Ni5Pt3Sn8 (C2/m)

Ni5Pt3Sn8 was built from PtSn (P63/mmc) by replacing 62.5% of the Pt by Ni in an ordered pattern.

The geometry is from r2SCAN (our DFT code, 500 eV cutoff) under symmetry constraints. Single-point runs followed with the hybrid HSE06 (our DFT code). Values from PBEsol (our DFT code) and the machine-learned potential PET-OMat-S follow a separate relaxation.

Computing times, on virtual CPUs of a shared AMD EPYC server
Method | k-points | One run
r2SCAN (our DFT code) | 6×4×4 | 97 s on 2 CPUs
r2SCAN (VASP) | 6×4×4 | not given
PBEsol (our DFT code) | 6×4×4 | 2 min on 1 CPU
r2SCAN (our DFT code, second run) | 6×4×4 | 1.7 min on 2 CPUs
HSE06 (our DFT code) | 6×4×4 | 4.9 min on 8 CPUs
PET-OMat-S | n/a | under 1 s on 1 CPU
One run is the wall time to compute the 16-atom cell from scratch, at fixed geometry with those k-points, plus any analysis of its bands, orbitals and charges, which differs between methods.

The properties listed below are for a state with no moment on Ni. HSE06 tends to make a metal's bands too wide and its moments too large, so a GGA is often nearer to measurement. The density of states is a broadened average over interpolated bands, and can be 20% or more from the value at the Fermi level itself.

The crystal is monoclinic, C2/m (No. 12), with a = 13.947 Å, b = 8.079 Å, c = 5.207 Å, β = 90.2°. Its sites are Sn 8j (0.0798, 0.242, 0.256), 4i (0.3317, 0, 0.240), 4i (0.1629, 0, 0.770); Ni 2a (0, 0, 0), 4e (1/4, 1/4, 0), 2c (0, 0, 1/2), 2d (0, 1/2, 1/2); Pt 2b (0, 1/2, 0), 4f (1/4, 1/4, 1/2).

Formation energy (eV/atom): r2SCAN gives −0.367, PBEsol gives −0.421, PET-OMat-S gives −0.375
Volume per atom (Å³): r2SCAN gives 18.34, PBEsol gives 18.08, PET-OMat-S gives 18.84
Bulk modulus (GPa): PBEsol gives 136, PET-OMat-S gives 116
Density of states within 0.4 eV of E_F (states/eV per atom): r2SCAN gives 0.40, HSE06 gives 0.31, PBEsol gives 0.42

It has no band gap in r2SCAN, and the states at the Fermi level are mainly Sn p and Ni d. It has none in HSE06 either.

At 0 K, PBEsol finds no imaginary vibration at the zone centre. Its r2SCAN energy of mixing from PtSn and NiSn in the P63/mmc structure is −5 meV/atom.